Computed properties of Mg3NiPd2Ga3 (P-62m)

This crystal was modelled from MgPdGa (P-62m) by replacing 33.3% of the Pd by Ni in an ordered pattern.

Structure relaxed by r2SCAN in the program VASP. Also run on that structure: the hybrid HSE06 (VASP). Relaxed separately: the machine-learned potential SevenNet-0.

Computing times, on virtual CPUs of a shared Intel Xeon server
Method | k-points | One run
r2SCAN (VASP) | 5×5×10 | not given
r2SCAN (GPAW) | 5×5×10 | 2.1 min on 8 CPUs
r2SCAN+rVV10 (VASP) | 5×5×10 | not given
r2SCAN-L (VASP) | 5×5×10 | not given
HSE06 (VASP) | 6×6×10 | not given
SevenNet-0 | n/a | under 1 s on 1 CPU
PBEsol+DMFT (w2dynamics) | 12×6×6 | not given
One run is the wall time to compute the 9-atom cell from scratch, at fixed geometry with those k-points, plus any analysis of its bands, orbitals and charges, which differs between methods. HSE06 (VASP) takes its exact exchange from every second k-point along each axis. DMFT's k-points and times are for primitive cells, which can have fewer atoms, and one run covers its bands and all the iterations of its loop.

The properties listed below are for a state with no moment on Ni. HSE06 tends to make a metal's bands too wide and its moments too large, so a GGA is often nearer to measurement. The density of states is a broadened average over interpolated bands, and can be 20% or more from the value at the Fermi level itself.

The crystal is hexagonal (P-62m). Its primitive cell in JSON:
{"lattice_angstrom": [[7.1587, 0.0, 0.0], [-3.5793, 6.1996, 0.0], [0.0, 0.0, 3.1747]], "species": ["Mg", "Mg", "Mg", "Ga", "Ga", "Ga", "Ni", "Pd", "Pd"], "fractional": [[0.0, 0.6118, 0.0], [0.6118, 0.0, 0.0], [0.3882, 0.3882, 0.0], [0.0, 0.2648, 0.5], [0.2648, 0.0, 0.5], [0.7352, 0.7352, 0.5], [0.0, 0.0, 0.0], [0.6667, 0.3333, 0.5], [0.3333, 0.6667, 0.5]]}

At 0 K, SevenNet-0 finds it unstable, with imaginary vibration in a supercell of 36 atoms (down to 31i cm⁻¹).

Property | Method and value
Formation energy (eV/atom) | r2SCAN gives −0.498, SevenNet-0 gives −0.550
Volume per atom (Å³) | r2SCAN gives 15.65, SevenNet-0 gives 16.34
Bulk modulus (GPa) | SevenNet-0 gives 88
Density of states within 0.4 eV of E_F (states/eV per atom) | r2SCAN gives 0.38, HSE06 gives 0.28

It has no band gap in r2SCAN. It has none in HSE06 either. With 6×6×13 k-points in place of 5×5×10, r2SCAN gives a density of states within 0.4 eV of E_F of 0.34 states/eV per atom. Dynamical mean-field theory (PBEsol+DMFT in w2dynamics; U = 8.5 eV and J = 0.93 eV on Ni d) describes the paramagnet at 600 K. Such results depend on U and J. The paramagnet is a Fermi liquid. It has a mass enhancement of 1.0 and no large unscreened d moment.